Relaxed structures from a DFT study of Hf on As's site in As2Te3 (C2/m)

They can include metastable forms and reference structures, such as a clean host or a free molecule. Learned potentials proposed many of the starting structures, and made any amorphous part.

A periodic cell (As39HfTe60, charge +1), relaxed in r2SCAN+rVV10:
100
Lattice="-14.6132 0 -0.0479 -6.4507 10.0542 -9.9761 -6.4507 -10.0542 -9.9761" pbc="T T T"
Te -14.849 -0.015 -19.616
As -17.391 -0.001 -18.541
Te -12.663 -2.028 -17.065
Te -19.995 0.006 -17.104
Te -12.691 2.003 -17.102
Te -23.768 0.012 -16.669
Te -16.479 -2.018 -16.621
Te -16.467 1.994 -16.632
As -11.595 -4.048 -15.558
As -18.918 -2.006 -15.607
As -11.588 0.001 -15.594
As -18.903 2.015 -15.606
As -11.644 4.056 -15.64
As -22.593 -2.274 -14.66
As -15.128 -4.047 -14.368
As -15.095 -0.032 -14.361
As -22.422 2.05 -14.387
As -15.124 4.008 -14.385
Te -17.572 -4.024 -13.357
Te -17.535 -0.003 -13.359
Te -17.553 4.005 -13.358
Te -10.292 -6.087 -13.303
Te -10.255 -1.988 -13.318
Te -10.249 2.01 -13.315
Te -10.261 6.039 -13.317
Te -21.396 -4.108 -13.028
Te -21.326 0.015 -12.952
Te -14.069 -6.056 -12.874
Te -14.034 1.985 -12.858
Te -21.341 4.06 -12.902
Te -14.051 6.017 -12.89
Te -14.052 -2.045 -12.844
Hf -9.195 0.029 -11.498
As -9.372 -8.113 -11.388
As -16.668 -6.056 -11.436
As -9.342 -4.137 -11.411
As -16.65 -2.044 -11.432
As -16.608 1.971 -11.45
As -9.357 4.115 -11.374
As -16.646 6.004 -11.423
As -9.374 8.044 -11.388
Te -19.221 -6.054 -10.37
Te -19.21 -2.01 -10.378
Te -19.196 2.007 -10.375
Te -11.905 -8.067 -10.303
Te -11.878 -4.043 -10.309
Te -11.835 -0.032 -10.322
Te -11.884 4.024 -10.306
Te -19.189 6.017 -10.341
Te -11.904 8.039 -10.315
Te -15.702 -8.046 -9.701
Te -8.396 -6.083 -9.692
Te -15.702 -4.036 -9.698
Te -8.349 -2.035 -9.707
Te -15.686 -0.034 -9.685
Te -8.357 2.04 -9.663
Te -15.675 3.998 -9.703
Te -8.397 6.06 -9.654
Te -15.684 8.04 -9.7
As -18.247 3.919 -8.708
As -18.245 -8.029 -8.632
As -10.934 -6.061 -8.574
As -18.246 -4.017 -8.643
As -10.909 -2.027 -8.601
As -18.215 -0.042 -8.639
As -10.919 2.027 -8.58
As -10.936 6.066 -8.563
As -18.22 8.079 -8.625
Te -6.273 -4.027 -7.189
Te -6.272 0.008 -7.174
Te -13.527 -6.043 -7.133
Te -13.5 -2.034 -7.124
Te -13.515 2.017 -7.124
Te -6.217 4.046 -7.105
Te -13.544 6.042 -7.129
Te -17.349 -6.026 -6.693
Te -17.375 -2.026 -6.707
Te -17.329 1.972 -6.683
Te -10.009 -4.046 -6.628
Te -9.995 -0.007 -6.632
Te -10.028 4.015 -6.64
Te -17.262 6.014 -6.571
As -5.219 -1.996 -5.681
As -12.438 -4.031 -5.604
As -12.427 -0.007 -5.619
As -5.16 1.981 -5.64
As -12.457 4.025 -5.608
As -15.973 -4.015 -4.404
As -8.707 -2.033 -4.423
As -15.992 -0.048 -4.406
As -8.714 1.986 -4.421
As -16.029 3.89 -4.446
Te -11.135 -2.031 -3.384
Te -3.836 -0.029 -3.366
Te -11.144 1.996 -3.386
Te -14.902 -2.022 -2.894
Te -7.625 -0.015 -2.914
Te -14.92 1.938 -2.9
As -10.19 -0.019 -1.453
Te -12.747 -0.037 -0.353

A periodic cell (As19HfTe30, charge -1), relaxed in r2SCAN+rVV10:
50
Lattice="-0.8559 0 9.9521 7.3066 -10.0542 0.0239 7.3066 10.0542 0.0239" pbc="T T T"
Te 5.47 1.896 0.206
Te 5.485 -2.117 0.372
Te 5.299 6.08 0.355
Te 5.302 -6.143 0.462
Te 12.597 -0.024 0.505
As 10.038 -3.983 1.361
As 2.934 -2.078 1.35
As 3.05 1.88 1.435
As 10.066 0.019 1.488
As 10.067 4.019 1.478
Te 7.281 -0.023 2.638
Te 7.3 4.071 2.574
Te 7.559 -8.06 2.796
Te 7.354 -4.115 2.767
Te 7.486 8.045 2.769
Te 3.584 -4.107 3.362
Te 10.735 -1.994 3.44
Te 3.73 -0.09 3.389
Te 3.731 4.09 3.357
Te 10.722 2.017 3.471
As 8.188 2.043 4.095
As 8.238 -2.028 4.204
As 8.409 6.033 4.225
As 8.563 -6.09 4.289
As 1.255 -0.044 4.253
As 5.157 2.404 5.451
As 5.206 6.221 5.718
As 12.699 0.008 5.848
As 5.505 -6.119 5.898
As 5.226 -1.948 6.313
Te 2.562 -2.104 6.531
Te 10.182 0.024 6.561
Te 2.794 1.956 6.56
Te 10.265 3.938 6.609
Te 10.044 -3.974 6.656
Te 6.375 0.541 6.981
Te 6.259 4.171 7.054
Te 6.261 8.05 7.344
Te 6.383 -8.153 7.394
Te 6.337 -4.214 7.505
Hf 3.913 -0.259 8.22
As 3.633 -4.287 8.642
As 10.826 -1.939 8.595
As 10.815 1.914 8.621
As 3.548 4.118 8.551
Te 8.31 -1.977 9.604
Te 1.343 -0.032 9.573
Te 8.301 1.97 9.558
Te 8.344 5.953 9.609
Te 8.378 -6.105 9.653

A periodic cell (As39HfTe60, charge -1), relaxed in r2SCAN+rVV10:
100
Lattice="-14.6132 0 -0.0479 -6.4507 10.0542 -9.9761 -6.4507 -10.0542 -9.9761" pbc="T T T"
Te -14.814 -0.028 -19.614
As -17.376 -0.017 -18.516
Te -19.937 -0.001 -17.07
Te -12.617 2.023 -17.1
Te -12.62 -2.018 -17.045
Te -16.451 -2.029 -16.61
Te -23.707 -0.03 -16.642
Te -16.404 1.998 -16.63
As -11.563 -4.087 -15.618
As -18.826 2.005 -15.576
As -11.616 4.059 -15.621
As -18.874 -2.015 -15.534
As -11.493 -0.056 -15.52
As -22.379 2.313 -14.551
As -15.132 -4.08 -14.393
As -15.081 3.989 -14.356
As -15.013 -0.023 -14.345
As -22.354 -1.895 -13.705
Te -10.392 -2.031 -13.4
Te -17.464 0.006 -13.382
Te -10.235 -6.081 -13.319
Te -17.561 -4.042 -13.348
Te -10.118 1.958 -13.349
Te -17.522 4.005 -13.34
Te -10.265 6.05 -13.31
Te -21.323 4.194 -12.989
Te -14.036 -6.062 -12.887
Te -21.02 0.606 -12.934
Te -14.024 6.013 -12.86
Te -14.03 -2.055 -12.831
Te -13.966 1.995 -12.844
Te -21.318 -4.237 -12.697
Hf -8.922 -0.219 -11.741
As -16.626 -2.025 -11.451
As -9.373 -8.137 -11.376
As -16.648 -6.092 -11.38
As -16.608 2.021 -11.387
As -9.296 4.056 -11.388
As -16.626 6.027 -11.405
As -9.355 8.03 -11.364
As -9.316 -4.211 -11.348
Te -19.201 -1.981 -10.391
Te -11.61 -0.026 -10.418
Te -11.895 -8.077 -10.297
Te -19.176 -6.084 -10.317
Te -11.887 -4.068 -10.273
Te -19.124 2.06 -10.309
Te -11.818 3.988 -10.31
Te -19.159 6.02 -10.309
Te -11.878 8.01 -10.271
Te -8.31 1.926 -9.773
Te -15.647 -8.067 -9.667
Te -15.695 -4.028 -9.695
Te -8.302 -2.088 -9.657
Te -15.648 -0.019 -9.685
Te -15.618 4.031 -9.675
Te -15.655 8.035 -9.671
Te -8.402 -6.1 -9.627
Te -8.358 6.03 -9.647
As -18.261 -3.979 -8.687
As -10.812 1.942 -8.657
As -10.863 -2.027 -8.631
As -18.18 0.034 -8.634
As -18.137 4.07 -8.554
As -18.195 8.036 -8.566
As -18.189 -8.096 -8.526
As -10.941 -6.059 -8.539
As -10.895 6.018 -8.526
Te -6.26 -4.022 -7.15
Te -6.25 0.018 -7.192
Te -13.472 1.992 -7.161
Te -6.191 3.996 -7.185
Te -13.508 -6.055 -7.093
Te -13.493 -2.018 -7.148
Te -13.478 6.019 -7.083
Te -17.325 -5.976 -6.682
Te -17.353 -2.005 -6.698
Te -17.297 1.995 -6.659
Te -17.269 6.04 -6.658
Te -10.009 -4.049 -6.624
Te -9.956 -0.034 -6.636
Te -9.928 4 -6.626
As -5.188 -1.995 -5.683
As -12.407 -0.005 -5.65
As -5.155 1.992 -5.668
As -12.438 -4.004 -5.608
As -12.377 3.976 -5.627
As -15.998 -3.873 -4.439
As -8.677 -2.036 -4.395
As -15.985 -0.011 -4.412
As -8.681 1.972 -4.4
As -15.926 3.961 -4.365
Te -11.107 -2.024 -3.359
Te -11.112 1.981 -3.369
Te -3.823 -0.018 -3.343
Te -14.884 -1.967 -2.892
Te -7.588 -0.034 -2.895
Te -14.891 1.946 -2.904
As -10.185 -0.023 -1.402
Te -12.722 0 -0.312

A periodic cell (As19HfTe30, charge -1), relaxed in r2SCAN+rVV10:
50
Lattice="-0.8559 0 9.9521 7.3066 -10.0542 0.0239 7.3066 10.0542 0.0239" pbc="T T T"
Te 5.511 -2.003 0.317
Te 5.527 2.032 0.324
Te 5.325 -6.115 0.439
Te 5.328 6.125 0.436
Te 12.559 0.003 0.529
As 3.022 -2.006 1.429
As 3.026 2.006 1.412
As 10.079 -4.021 1.451
As 9.991 0.009 1.454
As 10.079 4.027 1.454
Te 7.322 -4.119 2.649
Te 7.528 -8.047 2.74
Te 7.237 0.001 2.672
Te 7.328 4.121 2.675
Te 7.533 8.041 2.753
Te 3.634 -4.093 3.343
Te 3.628 4.09 3.342
Te 3.687 0.002 3.432
Te 10.711 -2.01 3.458
Te 10.711 2.007 3.456
As 8.188 -2.064 4.126
As 8.194 2.06 4.138
As 1.206 0.006 4.212
As 8.465 -6.069 4.252
As 8.476 6.069 4.271
As 5.457 -2.367 5.812
As 5.47 -6.202 5.871
As 12.763 0.004 5.866
As 5.43 2.289 5.889
As 5.464 6.195 5.852
Te 10.24 0.002 6.547
Te 10.24 -3.965 6.609
Te 2.926 -2.06 6.588
Te 2.869 2.072 6.59
Te 10.244 3.97 6.612
Te 6.315 -0.046 6.972
Te 6.429 -4.214 7.347
Te 6.416 4.22 7.339
Te 6.401 -8.129 7.398
Te 6.405 8.125 7.375
Hf 3.795 0.038 8.377
As 3.619 -4.222 8.594
As 10.832 -1.911 8.634
As 10.833 1.922 8.639
As 3.626 4.251 8.597
Te 8.409 -6.04 9.621
Te 8.305 -1.985 9.564
Te 1.249 -0.013 9.619
Te 8.304 1.988 9.563
Te 8.409 6.048 9.621

A periodic cell (As39HfTe60, charge -1), relaxed in r2SCAN+rVV10:
100
Lattice="-14.6132 0 -0.0479 -6.4507 10.0542 -9.9761 -6.4507 -10.0542 -9.9761" pbc="T T T"
Te -14.832 0.003 -19.616
As -17.397 0.024 -18.533
Te -19.954 0.016 -17.058
Te -12.629 1.994 -17.063
Te -12.603 -2.005 -17.039
Te -23.704 0.011 -16.652
Te -16.44 -1.995 -16.621
Te -16.452 2.006 -16.627
As -11.536 -4.051 -15.552
As -18.876 2.025 -15.554
As -11.597 4.056 -15.606
As -18.848 -1.96 -15.522
As -11.508 0 -15.54
As -22.339 -2.226 -14.498
As -15.11 -4.029 -14.397
As -15.064 -0.016 -14.354
As -22.341 2.105 -14.359
As -15.089 4.005 -14.362
Te -17.555 -4.03 -13.381
Te -17.516 0.008 -13.367
Te -10.254 -6.062 -13.329
Te -10.113 -1.981 -13.34
Te -10.192 2.012 -13.322
Te -17.535 4.024 -13.346
Te -10.246 6.057 -13.31
Te -21.329 -4.145 -12.971
Te -14.051 -6.045 -12.895
Te -14.008 -2.038 -12.869
Te -21.318 0.038 -12.893
Te -13.996 1.997 -12.852
Te -21.315 4.12 -12.899
Te -14.035 6.028 -12.885
As -9.341 -8.105 -11.399
As -16.655 -6.065 -11.422
As -9.302 -4.125 -11.419
As -16.646 -2.036 -11.438
Hf -9.215 0.031 -11.449
As -16.628 2.005 -11.416
As -9.338 4.125 -11.362
As -16.625 6.046 -11.42
As -9.348 8.064 -11.378
Te -19.184 -2.049 -10.394
Te -19.167 2.013 -10.377
Te -11.899 -8.064 -10.313
Te -19.19 -6.064 -10.343
Te -11.859 -4.047 -10.339
Te -11.845 -0.027 -10.347
Te -11.873 4.044 -10.309
Te -19.158 6.04 -10.317
Te -11.895 8.057 -10.302
Te -15.665 -8.043 -9.698
Te -8.381 -6.086 -9.678
Te -15.681 -4.029 -9.704
Te -8.32 -2.019 -9.671
Te -15.689 -0.005 -9.682
Te -15.651 4.047 -9.671
Te -8.377 6.084 -9.653
Te -15.642 8.059 -9.693
Te -8.352 2.048 -9.637
As -18.213 0.018 -8.66
As -18.201 -8.051 -8.591
As -10.936 -6.056 -8.59
As -18.216 -4.017 -8.64
As -10.9 -2.025 -8.594
As -10.93 2.05 -8.567
As -18.169 4.042 -8.621
As -18.176 8.077 -8.591
As -10.939 6.091 -8.536
Te -6.237 -4.037 -7.166
Te -6.261 0.018 -7.15
Te -13.516 -6.05 -7.114
Te -13.501 -2.047 -7.15
Te -13.517 2.041 -7.119
Te -6.194 4.056 -7.095
Te -13.499 6.075 -7.09
Te -17.303 -6.022 -6.658
Te -17.344 -2.017 -6.693
Te -17.314 1.978 -6.682
Te -10.025 -4.038 -6.631
Te -10.025 -0.009 -6.637
Te -10.024 4.018 -6.646
Te -17.239 6.018 -6.626
As -5.185 -1.993 -5.667
As -12.487 -0.002 -5.653
As -12.452 -4.042 -5.604
As -5.153 1.993 -5.63
As -12.438 4.076 -5.585
As -16.008 -0.037 -4.47
As -16.013 3.871 -4.506
As -15.978 -3.964 -4.444
As -8.704 -2.013 -4.434
As -8.704 2.005 -4.432
Te -11.122 -2.014 -3.372
Te -3.837 -0.018 -3.371
Te -11.131 1.999 -3.386
Te -14.908 -1.987 -2.928
Te -7.612 -0.007 -2.927
Te -14.928 1.936 -2.947
As -10.18 -0.005 -1.449
Te -12.721 -0.009 -0.331

A periodic cell (As19HfTe30, charge +1), relaxed in HSE06:
50
Lattice="-0.8559 0 9.9521 7.3066 -10.0542 0.0239 7.3066 10.0542 0.0239" pbc="T T T"
Te 5.492 1.963 0.239
Te 5.472 -2.12 0.31
Te 5.362 6.067 0.32
Te 5.341 -6.133 0.38
Te 12.659 0.003 0.453
As 10.113 -3.875 1.28
As 2.973 -2.134 1.39
As 3.042 1.897 1.399
As 10.127 3.948 1.417
As 10.152 0.041 1.453
Te 7.371 -0.048 2.56
Te 7.378 4.023 2.641
Te 7.481 -4.139 2.709
Te 7.564 8.011 2.793
Te 7.651 -8.06 2.851
Te 3.633 -4.113 3.324
Te 10.838 -2.011 3.424
Te 3.769 -0.081 3.352
Te 10.774 1.984 3.439
Te 3.815 4.033 3.491
As 8.342 -2.038 4.106
As 8.261 1.964 4.097
As 8.486 5.994 4.242
As 1.324 -0.055 4.262
As 8.597 -6.094 4.356
As 4.894 2.35 5.312
As 5.221 6.164 5.721
As 5.36 -6.118 5.812
As 5.188 -2.148 5.794
As 12.704 0.004 5.829
Te 2.67 -2.113 6.597
Te 10.218 -0.02 6.593
Te 2.63 1.99 6.583
Te 10.181 3.927 6.615
Te 10.081 -3.957 6.673
Te 6.195 -0.07 7.035
Te 6.184 4.052 6.951
Te 6.277 -4.103 7.275
Te 6.293 8.057 7.316
Te 6.326 -8.081 7.353
Hf 3.698 -0.101 8.383
As 3.568 4.206 8.532
As 3.594 -4.262 8.588
As 10.919 -1.905 8.583
As 10.884 1.914 8.591
Te 8.379 -1.977 9.589
Te 8.376 1.938 9.579
Te 8.402 5.958 9.621
Te 8.434 -6.044 9.672
Te 1.167 0.006 9.697

A periodic cell (As19HfTe30, net moment 1 μB), relaxed in HSE06:
50
Lattice="-0.8559 0 9.9521 7.3066 -10.0542 0.0239 7.3066 10.0542 0.0239" pbc="T T T"
Te 5.496 -2.08 0.313
Te 5.469 1.96 0.271
Te 5.352 -6.119 0.408
Te 5.331 6.062 0.35
Te 12.641 0 0.486
As 10.063 -3.9 1.304
As 2.959 -2.1 1.327
As 10.129 3.981 1.435
As 10.13 0.034 1.481
As 3.056 1.931 1.49
Te 7.362 -0.021 2.612
Te 7.381 4.055 2.637
Te 7.46 -4.129 2.757
Te 7.553 8.034 2.769
Te 7.638 -8.046 2.858
Te 3.611 -4.104 3.316
Te 10.817 -1.994 3.428
Te 3.753 -0.069 3.363
Te 10.766 2.003 3.446
Te 3.795 4.033 3.468
As 8.33 -2.018 4.133
As 8.256 2.008 4.097
As 1.302 -0.052 4.242
As 8.462 6.019 4.211
As 8.602 -6.073 4.341
As 4.972 2.327 5.394
As 5.287 6.162 5.802
As 5.462 -6.104 5.875
As 5.257 -2.087 5.922
As 12.759 -0.016 5.894
Te 2.709 -2.098 6.589
Te 10.26 -0.006 6.599
Te 2.658 2.002 6.575
Te 10.269 3.945 6.619
Te 10.128 -3.957 6.666
Te 6.191 0.13 7.037
Te 6.216 4.008 7.023
Te 6.373 -8.096 7.382
Te 6.334 -4.087 7.353
Te 6.325 8.036 7.377
Hf 3.708 -0.095 8.361
As 3.638 -4.259 8.614
As 10.915 -1.915 8.628
As 10.872 1.916 8.607
As 3.554 4.179 8.575
Te 8.367 -1.965 9.616
Te 8.359 1.955 9.573
Te 8.407 5.958 9.606
Te 8.405 -6.039 9.687
Te 1.193 0.035 9.689

A periodic cell (As19HfTe30, charge -1), relaxed in HSE06:
50
Lattice="-0.8559 0 9.9521 7.3066 -10.0542 0.0239 7.3066 10.0542 0.0239" pbc="T T T"
Te 5.485 1.909 0.198
Te 5.488 -2.131 0.344
Te 5.299 -6.133 0.446
Te 5.305 6.065 0.351
Te 12.601 -0.029 0.48
As 2.97 -2.071 1.337
As 10.079 -4.016 1.378
As 3.081 1.862 1.411
As 10.095 0.01 1.473
As 10.107 4.027 1.491
Te 7.35 -0.021 2.626
Te 7.357 4.065 2.605
Te 7.412 -4.118 2.743
Te 7.614 -8.07 2.791
Te 7.549 8.051 2.785
Te 3.633 -4.107 3.345
Te 3.74 4.091 3.323
Te 10.778 -1.997 3.422
Te 3.778 -0.072 3.355
Te 10.763 2.008 3.449
As 8.254 2.032 4.09
As 8.302 -2.032 4.166
As 1.332 -0.034 4.239
As 8.472 6.03 4.214
As 8.602 -6.088 4.26
As 5.185 2.425 5.504
As 5.205 6.236 5.748
As 5.458 -6.138 5.902
As 12.686 -0.005 5.871
As 5.24 -1.981 6.327
Te 2.62 -2.106 6.497
Te 10.191 0.012 6.587
Te 2.813 1.975 6.561
Te 10.242 3.933 6.623
Te 10.058 -3.978 6.666
Te 6.383 0.563 6.946
Te 6.258 4.215 7.082
Te 6.363 -8.152 7.382
Te 6.267 8.06 7.355
Te 6.311 -4.253 7.499
Hf 3.939 -0.258 8.205
As 3.63 -4.295 8.639
As 10.829 -1.951 8.622
As 10.813 1.905 8.623
As 3.557 4.124 8.564
Te 8.341 -1.992 9.626
Te 1.364 -0.042 9.563
Te 8.336 1.964 9.594
Te 8.38 5.963 9.639
Te 8.418 -6.106 9.663

A periodic cell (As19HfTe30, charge +1), relaxed in DD-RSH-CAM:
50
Lattice="-0.8559 0 9.9521 7.3066 -10.0542 0.0239 7.3066 10.0542 0.0239" pbc="T T T"
Te 5.495 -2.109 0.32
Te 5.501 1.957 0.254
Te 5.373 6.065 0.319
Te 5.356 -6.132 0.377
Te 12.666 0.001 0.457
As 10.102 -3.884 1.284
As 2.953 -2.13 1.39
As 3.026 1.935 1.431
As 10.124 3.943 1.415
As 10.143 0.029 1.454
Te 7.367 -0.044 2.559
Te 7.381 4.031 2.632
Te 7.475 -4.138 2.704
Te 7.567 8.011 2.798
Te 7.653 -8.053 2.857
Te 3.648 -4.114 3.331
Te 10.842 -2.017 3.428
Te 3.779 -0.077 3.369
Te 10.779 1.983 3.448
Te 3.826 4.031 3.484
As 8.333 -2.035 4.117
As 8.254 1.971 4.103
As 1.323 -0.051 4.28
As 8.49 5.996 4.263
As 8.604 -6.088 4.377
As 4.903 2.301 5.322
As 5.231 6.137 5.706
As 5.368 -6.107 5.788
As 5.178 -2.129 5.781
As 12.717 -0.005 5.814
Te 2.641 -2.115 6.593
Te 10.222 -0.021 6.577
Te 2.597 1.995 6.571
Te 10.181 3.93 6.609
Te 10.08 -3.963 6.661
Te 6.172 -0.031 7.023
Te 6.18 4.026 6.976
Te 6.328 -8.076 7.339
Te 6.283 -4.089 7.276
Te 6.3 8.039 7.309
Hf 3.689 -0.098 8.381
As 3.583 4.182 8.53
As 3.605 -4.249 8.581
As 10.935 -1.915 8.578
As 10.899 1.918 8.58
Te 8.37 -1.973 9.581
Te 8.364 1.934 9.576
Te 8.391 5.955 9.612
Te 8.419 -6.049 9.668
Te 1.164 0.015 9.698

A periodic cell (As19HfTe30, net moment 1 μB), relaxed in DD-RSH-CAM:
50
Lattice="-0.8559 0 9.9521 7.3066 -10.0542 0.0239 7.3066 10.0542 0.0239" pbc="T T T"
Te 5.51 -2.082 0.322
Te 5.48 1.957 0.272
Te 5.365 -6.122 0.412
Te 5.34 6.063 0.354
Te 12.652 0.002 0.495
As 10.048 -3.9 1.305
As 2.943 -2.104 1.339
As 10.119 3.977 1.437
As 10.117 0.033 1.483
As 3.043 1.945 1.503
Te 7.351 -0.023 2.607
Te 7.367 4.058 2.623
Te 7.442 -4.136 2.75
Te 7.551 8.035 2.77
Te 7.642 -8.038 2.858
Te 3.617 -4.104 3.324
Te 10.818 -2 3.436
Te 3.768 -0.073 3.372
Te 10.761 2.007 3.46
Te 3.811 4.045 3.467
As 8.318 -2.025 4.144
As 8.239 2.013 4.107
As 8.456 6.02 4.229
As 1.304 -0.05 4.261
As 8.601 -6.069 4.366
As 4.968 2.312 5.373
As 5.291 6.15 5.79
As 5.473 -6.096 5.859
As 5.254 -2.07 5.924
As 12.776 -0.019 5.88
Te 2.681 -2.103 6.585
Te 10.266 -0.006 6.58
Te 2.639 1.999 6.571
Te 10.269 3.945 6.606
Te 10.118 -3.955 6.66
Te 6.218 0.149 7.037
Te 6.217 3.991 7.032
Te 6.384 -8.089 7.386
Te 6.345 -4.079 7.362
Te 6.336 8.028 7.381
Hf 3.715 -0.103 8.359
As 3.65 -4.251 8.61
As 10.927 -1.916 8.622
As 10.887 1.918 8.601
As 3.569 4.168 8.569
Te 8.355 -1.959 9.604
Te 8.35 1.954 9.561
Te 8.395 5.954 9.596
Te 8.392 -6.045 9.68
Te 1.197 0.04 9.684

A periodic cell (As19HfTe30, charge -1), relaxed in DD-RSH-CAM:
50
Lattice="-0.8559 0 9.9521 7.3066 -10.0542 0.0239 7.3066 10.0542 0.0239" pbc="T T T"
Te 5.491 1.897 0.206
Te 5.318 6.066 0.349
Te 5.321 -6.132 0.438
Te 5.503 -2.13 0.373
Te 12.613 -0.029 0.484
As 10.072 -4.001 1.364
As 2.956 -2.081 1.351
As 3.071 1.884 1.429
As 10.089 0.006 1.482
As 10.1 4.021 1.479
Te 7.344 -0.025 2.636
Te 7.35 4.07 2.598
Te 7.417 -4.133 2.746
Te 7.626 -8.062 2.792
Te 7.547 8.046 2.776
Te 3.629 -4.114 3.345
Te 3.761 4.078 3.345
Te 10.785 -2.002 3.43
Te 3.782 -0.074 3.364
Te 10.766 2.01 3.458
As 8.239 2.037 4.101
As 8.299 -2.035 4.181
As 8.457 6.033 4.236
As 8.599 -6.094 4.297
As 1.322 -0.041 4.253
As 5.167 2.407 5.461
As 5.203 6.217 5.728
As 5.486 -6.115 5.887
As 12.697 -0.005 5.853
As 5.229 -1.956 6.332
Te 2.584 -2.105 6.486
Te 10.191 0.014 6.571
Te 2.787 1.973 6.553
Te 10.265 3.942 6.615
Te 10.046 -3.982 6.659
Te 6.392 0.567 6.959
Te 6.254 4.178 7.066
Te 6.267 8.047 7.349
Te 6.367 -8.141 7.376
Te 6.337 -4.228 7.502
Hf 3.929 -0.251 8.207
As 3.643 -4.272 8.633
As 10.843 -1.953 8.61
As 10.829 1.914 8.616
As 3.568 4.113 8.559
Te 8.33 -1.996 9.63
Te 1.364 -0.031 9.569
Te 8.322 1.965 9.59
Te 8.368 5.962 9.622
Te 8.402 -6.107 9.661

A periodic cell (As19HfTe30, charge +1), relaxed in r2SCAN+rVV10:
50
Lattice="-0.8559 0 9.9521 7.3066 -10.0542 0.0239 7.3066 10.0542 0.0239" pbc="T T T"
Te 5.507 1.953 0.239
Te 5.487 -2.11 0.318
Te 5.37 6.066 0.338
Te 5.361 -6.137 0.394
Te 12.671 0.007 0.474
As 10.084 -3.872 1.275
As 2.951 -2.135 1.395
As 3.024 1.905 1.401
As 10.112 3.945 1.416
As 10.133 0.041 1.454
Te 7.352 -0.044 2.581
Te 7.362 4.023 2.637
Te 7.451 -4.133 2.712
Te 7.538 8.013 2.807
Te 7.633 -8.06 2.859
Te 3.636 -4.115 3.332
Te 10.837 -2.016 3.425
Te 3.777 -0.085 3.358
Te 10.773 1.985 3.453
Te 3.827 4.041 3.479
As 8.325 -2.043 4.131
As 8.243 1.973 4.126
As 1.316 -0.055 4.281
As 8.475 6.001 4.267
As 8.59 -6.099 4.375
As 4.915 2.343 5.298
As 5.238 6.157 5.711
As 5.375 -6.121 5.792
As 5.215 -2.138 5.783
As 12.725 0.004 5.815
Te 2.673 -2.108 6.596
Te 10.22 -0.026 6.576
Te 2.633 1.984 6.578
Te 10.177 3.922 6.603
Te 10.076 -3.953 6.662
Te 6.218 -0.056 7.031
Te 6.203 4.046 6.973
Te 6.3 -4.108 7.273
Te 6.317 8.056 7.317
Te 6.344 -8.08 7.353
Hf 3.724 -0.099 8.372
As 3.575 4.198 8.528
As 3.606 -4.261 8.586
As 10.93 -1.906 8.585
As 10.896 1.914 8.588
Te 8.352 -1.966 9.566
Te 8.353 1.94 9.554
Te 8.379 5.95 9.595
Te 8.404 -6.048 9.655
Te 1.177 0.001 9.667
